NaAgF2 (Pm)

The starting structure is that of NaF (Fm-3m), with 1/2 of the Na replaced by Ag in one ordered arrangement.

PBEsol: plane-wave DFT (VASP), gave the structure
SevenNet-l3i5: machine-learned potential, relaxed for itself

Computing times, on virtual CPUs of a shared server
Method | k-points | One run
PBEsol (VASP) | 5×8×3 | not given
HSE06@PBE (GPAW) | 3×5×2 | 7.5 min on 4 CPUs
SevenNet-l3i5 | n/a | under 1 s on 1 CPU
One run is the wall time to compute the 12-atom cell from scratch, at fixed geometry with those k-points, plus any analysis of its bands, orbitals and charges, which differs between methods.

The crystal is monoclinic (Pm). Its primitive cell in POSCAR format:
NaAgF2
1.0
5.7538 0 -0.0403
0 3.2504 0
-0.0554 0 8.6071
F Na Ag
6 3 3
Direct
0.6425 0 0.8355
0.1747 0.5 0.8064
0.0137 0 0.4862
0.8397 0.5 0.181
0.4993 0.5 0.4947
0.3378 0 0.1964
0.3354 0 0.6546
0.1681 0.5 0.3371
0.6755 0 0.3382
0.008 0 0.9964
0.478 0.5 0.0102
0.8273 0.5 0.6634

Na has 6 F at 2.26 to 2.35 Å; Ag has 6 F at 2.33 to 2.54 Å.

Property | Method and value
Formation energy (eV/atom) | PBEsol gives −1.785, SevenNet-l3i5 gives −1.890
Bulk modulus (GPa) | SevenNet-l3i5 gives 49

At 0 K, SevenNet-l3i5 finds no imaginary vibration in a supercell of 24 atoms.